Relaxed structures: TiSi5C6

The amount of N in TiSi5C6 was varied, by putting it in place of one C atom (site 6 of 6) in cells of 48 and 12 atoms. In each cell the atoms and the lattice relaxed.

N substituting for C (site 6 of 6) in TiSi5C6 (P3m1), 16.7% N, spin-polarized, relaxed in PBEsol (VASP):
12
Lattice="1.5474 -2.6802 0 -3.0948 0 0 0 0 -15.3413" pbc="T T T"
Ti 0 0 -15.325
N -1.547 -0.893 -14.497
Si -1.547 -0.893 -12.71
C 0 -1.787 -12.109
Si 0 -1.787 -10.201
C 0 0 -9.595
Si 0 0 -7.685
C 0 -1.787 -7.071
Si 0 -1.787 -5.166
C -1.547 -0.893 -4.559
Si -1.547 -0.893 -2.646
C 0 0 -2.047
